Relaxed structures: La2STe2

Films of La2STe2 were cut with (010), (100) or (110) faces. Each has the bulk's composition, and bare surfaces. Indices refer to the conventional cell of the ordered crystal (Cmc21). The in-plane lattice was held at the bulk's, and all atoms relaxed.

The (010) surface of La2STe2 (Cmc21), 8.8 Å film, relaxed in HSE06:
10
Lattice="8.2541 0 0 0 4.5404 0 0 0 19.9052" pbc="T T F"
Te 0.304 0 6.431
La 3.274 0 7.074
S 2.88 2.27 8.382
La 0.004 2.27 8.84
Te 5.761 0 9.087
Te 1.634 0 10.818
La 4.131 2.27 11.065
S 7.007 2.27 11.524
La 7.401 0 12.831
Te 4.431 0 13.474

The (010) surface of La2STe2 (Cmc21), 8.8 Å film, relaxed in PBEsol:
10
Lattice="8.0727 0 0 0 4.5071 0 0 0 19.9052" pbc="T T F"
Te 0.265 0 6.48
La 3.233 0 7.079
S 2.832 2.254 8.382
La 8.066 2.254 8.855
Te 5.632 0 9.152
Te 1.596 0 10.753
La 4.029 2.254 11.05
S 6.868 2.254 11.523
La 7.269 0 12.827
Te 4.301 0 13.425

The (010) surface of La2STe2 (Cmc21), 8.8 Å film, relaxed in r2SCAN:
10
Lattice="8.2892 0 0 0 4.5597 0 0 0 19.9052" pbc="T T F"
Te 0.314 0 6.428
La 3.304 0 7.056
S 2.883 2.28 8.364
La 8.287 2.28 8.836
Te 5.776 0 9.086
Te 1.631 0 10.819
La 4.143 2.28 11.069
S 7.028 2.28 11.541
La 7.449 0 12.849
Te 4.459 0 13.477

The (100) surface of La2STe2 (Cmc21), 9.0 Å film, relaxed in HSE06:
40
Lattice="8.2541 0 0 0 17.8027 0 0 0 19.7587" pbc="T T F"
S 6.859 7.511 6.196
S 2.732 10.291 6.196
Te 5.826 0.527 6.405
Te 1.699 17.275 6.405
Te 0.392 3.501 6.477
Te 4.519 14.302 6.477
La 3.304 2.464 6.682
La 7.431 15.338 6.682
La 4.225 8.059 6.905
La 0.098 9.743 6.905
La 7.525 5.689 8.367
La 3.398 12.114 8.367
Te 4.358 5.148 8.524
Te 0.231 12.654 8.524
La 8.219 1.045 8.636
La 4.091 16.758 8.636
Te 1.598 7.835 8.837
Te 5.725 9.968 8.837
S 2.776 1.622 9.095
S 6.903 16.181 9.095
S 6.903 7.28 10.664
S 2.776 10.523 10.664
Te 5.725 1.066 10.921
Te 1.598 16.736 10.921
La 4.091 7.856 11.123
La 8.219 9.946 11.123
Te 0.231 3.753 11.235
Te 4.358 14.05 11.235
La 3.398 3.212 11.392
La 7.525 14.59 11.392
La 0.098 0.842 12.854
La 4.225 16.961 12.854
La 7.431 6.437 13.076
La 3.304 11.366 13.076
Te 4.519 5.4 13.281
Te 0.392 12.403 13.281
Te 1.699 8.374 13.354
Te 5.826 9.429 13.354
S 2.732 1.39 13.563
S 6.859 16.413 13.563

The (100) surface of La2STe2 (Cmc21), 9.0 Å film, relaxed in PBEsol:
40
Lattice="8.0727 0 0 0 17.5895 0 0 0 19.7587" pbc="T T F"
S 6.717 7.39 6.219
S 2.681 10.199 6.219
Te 5.735 0.488 6.43
Te 1.699 17.102 6.43
Te 0.359 3.448 6.504
Te 4.396 14.142 6.504
La 3.26 2.43 6.673
La 7.296 15.159 6.673
La 4.1 7.932 6.889
La 0.064 9.657 6.889
La 7.365 5.619 8.404
La 3.329 11.971 8.404
Te 4.212 5.105 8.585
Te 0.176 12.485 8.585
La 8.041 1.05 8.681
La 4.005 16.539 8.681
Te 1.552 7.802 8.844
Te 5.588 9.787 8.844
S 2.75 1.612 9.084
S 6.787 15.978 9.084
S 6.787 7.183 10.675
S 2.75 10.407 10.675
Te 5.588 0.992 10.914
Te 1.552 16.597 10.914
La 4.005 7.745 11.078
La 8.041 9.845 11.078
Te 0.176 3.69 11.173
Te 4.212 13.9 11.173
La 3.329 3.176 11.354
La 7.365 14.414 11.354
La 0.064 0.863 12.87
La 4.1 16.727 12.87
La 7.296 6.364 13.086
La 3.26 11.225 13.086
Te 4.396 5.347 13.255
Te 1.699 8.307 13.329
Te 5.735 9.283 13.329
Te 0.359 12.242 13.255
S 2.681 1.405 13.54
S 6.717 16.185 13.54

The (100) surface of La2STe2 (Cmc21), 9.0 Å film, relaxed in r2SCAN:
40
Lattice="8.2892 0 0 0 17.854 0 0 0 19.7587" pbc="T T F"
S 6.891 7.536 6.198
S 2.746 10.318 6.198
Te 5.835 0.539 6.385
Te 1.69 17.315 6.385
Te 0.4 3.532 6.482
Te 4.545 14.322 6.482
La 3.324 2.493 6.659
La 7.468 15.361 6.659
La 4.244 8.076 6.896
La 0.099 9.778 6.896
La 7.562 5.709 8.393
La 3.417 12.145 8.393
Te 4.388 5.142 8.52
Te 0.244 12.712 8.52
La 8.246 1.046 8.616
La 4.101 16.808 8.616
Te 1.61 7.854 8.832
Te 5.755 10 8.832
S 2.775 1.627 9.072
S 6.92 16.227 9.072
S 6.92 7.3 10.686
S 2.775 10.554 10.686
Te 5.755 1.073 10.927
Te 1.61 16.781 10.927
La 4.101 7.881 11.143
La 8.246 9.973 11.143
Te 0.244 3.785 11.239
Te 4.388 14.069 11.239
La 3.417 3.218 11.365
La 7.562 14.636 11.365
La 0.099 0.851 12.862
La 4.244 17.003 12.862
La 7.468 6.434 13.1
La 3.324 11.42 13.1
Te 4.545 5.395 13.277
Te 0.4 12.459 13.277
Te 1.69 8.388 13.374
Te 5.835 9.466 13.374
S 2.746 1.391 13.561
S 6.891 16.462 13.561

The (110) surface of La2STe2 (Cmc21), 8.7 Å film, relaxed in HSE06:
20
Lattice="8.2541 0 0 0 9.1863 0 0 0 21.3118" pbc="T T F"
Te 1.374 8.968 6.435
Te 4.469 6.504 7.12
La 7.536 6.942 7.372
S 2.885 2.645 7.926
La 0.262 1.892 8.472
La 3.927 0.131 8.695
S 6.805 8.837 9.065
La 3.496 4.73 9.575
Te 0.287 5.159 9.737
Te 5.787 2.668 10.295
Te 1.66 0.726 11.017
Te 4.414 7.422 11.575
La 7.623 7.851 11.737
S 2.678 3.744 12.247
La 8.054 3.264 12.616
La 4.389 1.502 12.839
S 7.012 0.75 13.386
La 3.409 5.639 13.94
Te 0.342 6.077 14.192
Te 5.501 3.613 14.877

The (110) surface of La2STe2 (Cmc21), 8.7 Å film, relaxed in PBEsol:
20
Lattice="8.0727 0 0 0 9.0789 0 0 0 21.3118" pbc="T T F"
Te 1.393 8.854 6.47
Te 4.357 6.394 7.182
La 7.407 6.807 7.365
S 2.825 2.642 7.923
La 0.228 1.893 8.45
La 3.845 0.134 8.71
S 6.677 8.704 9.034
La 3.417 4.664 9.635
Te 0.223 5.072 9.78
Te 5.646 2.56 10.316
Te 1.61 0.795 10.996
Te 4.259 7.362 11.532
La 7.454 7.77 11.677
S 2.64 3.73 12.278
La 7.881 3.221 12.602
La 4.265 1.462 12.862
S 6.861 0.713 13.389
La 3.371 5.627 13.947
Te 0.321 6.04 14.129
Te 5.43 3.58 14.842

The (110) surface of La2STe2 (Cmc21), 8.7 Å film, relaxed in r2SCAN:
20
Lattice="8.2892 0 0 0 9.2135 0 0 0 21.3118" pbc="T T F"
Te 1.384 8.987 6.42
Te 4.492 6.495 7.134
La 7.57 6.951 7.334
S 2.895 2.655 7.926
La 0.262 1.902 8.455
La 3.944 0.126 8.681
S 6.83 8.865 9.023
La 3.506 4.738 9.601
Te 0.291 5.191 9.73
Te 5.811 2.677 10.306
Te 1.666 0.728 11.006
Te 4.436 7.427 11.582
La 7.65 7.881 11.711
S 2.685 3.753 12.289
La 8.088 3.279 12.63
La 4.406 1.502 12.856
S 7.04 0.75 13.385
La 3.425 5.668 13.978
Te 0.348 6.123 14.177
Te 5.529 3.631 14.891
